Relaxed structures: MgZnSnSe4

In MgZnSnSe4, one Mg atom in 5 was replaced by Na, Ga or Au. All runs used one cell of 35 atoms, in which the atoms and the lattice relaxed.

Na substituting for Mg in MgZnSnSe4 (I-4), 1 in 5, relaxed in PBEsol (VASP):
{"group": "I-4", "cell": {"a": 13.055, "c": 10.979}, "sites": [["Mg", "8g", 0.1027, 0.2976, 0.0034], ["Na", "2b", 0, 0, 0.5], ["Se", "8g", 0.0418, 0.1447, 0.133], ["Se", "8g", 0.0483, 0.6629, 0.3662], ["Se", "8g", 0.0484, 0.636, 0.875], ["Se", "8g", 0.0703, 0.1623, 0.6407], ["Se", "8g", 0.2411, 0.7455, 0.1314], ["Sn", "2c", 0, 0.5, 0.25], ["Sn", "8g", 0.0946, 0.7956, 0.7507], ["Zn", "2a", 0, 0, 0], ["Zn", "8g", 0.098, 0.3012, 0.5]]}

Ga substituting for Mg in MgZnSnSe4 (I-4), 1 in 5, relaxed in PBEsol (VASP):
{"group": "I-4", "cell": {"a": 12.607, "c": 11.386}, "sites": [["Ga", "2b", 0, 0, 0.5], ["Mg", "8g", 0.0962, 0.3017, 0.9987], ["Se", "8g", 0.0278, 0.1513, 0.1314], ["Se", "8g", 0.0493, 0.6667, 0.3684], ["Se", "8g", 0.0541, 0.6319, 0.8647], ["Se", "8g", 0.0644, 0.1436, 0.6238], ["Se", "8g", 0.2306, 0.7533, 0.1326], ["Sn", "2c", 0, 0.5, 0.25], ["Sn", "8g", 0.1041, 0.8031, 0.751], ["Zn", "2a", 0, 0, 0], ["Zn", "8g", 0.1023, 0.3006, 0.497]]}

Au substituting for Mg in MgZnSnSe4 (I-4), 1 in 5, spin-polarized, relaxed in PBEsol (VASP):
{"group": "I-4", "cell": {"a": 12.971, "c": 10.951}, "sites": [["Au", "2b", 0, 0, 0.5], ["Mg", "8g", 0.1014, 0.2978, 0.0041], ["Se", "8g", 0.0381, 0.1453, 0.1353], ["Se", "8g", 0.0472, 0.6631, 0.3671], ["Se", "8g", 0.0486, 0.6383, 0.87], ["Se", "8g", 0.0664, 0.1535, 0.6227], ["Se", "8g", 0.2383, 0.7497, 0.1351], ["Sn", "2c", 0, 0.5, 0.25], ["Sn", "8g", 0.0951, 0.7995, 0.7463], ["Zn", "2a", 0, 0, 0], ["Zn", "8g", 0.1025, 0.3045, 0.4971]]}
